Relaxed structures: Cd5S2Se2Te

In Cd5S2Se2Te, every Cd atom was replaced by Zn or Pb. Each began in the structure of Cd5S2Se2Te, and the atoms and the lattice relaxed within its symmetry.

Pb5S2Se2Te (C2/m), relaxed in PBEsol:
{"group": "C2/m", "cell": {"a": 14.271, "b": 4.311, "c": 10.53, "beta": 119.47}, "sites": [["Pb", "2b", 0, 0.5, 0], ["Pb", "4i", 0.1033, 0, 0.3851], ["Pb", "4i", 0.2014, 0.5, 0.818], ["S", "4i", 0.0927, 0, 0.8982], ["Se", "4i", 0.2083, 0.5, 0.2939], ["Te", "2d", 0, 0.5, 0.5]]}
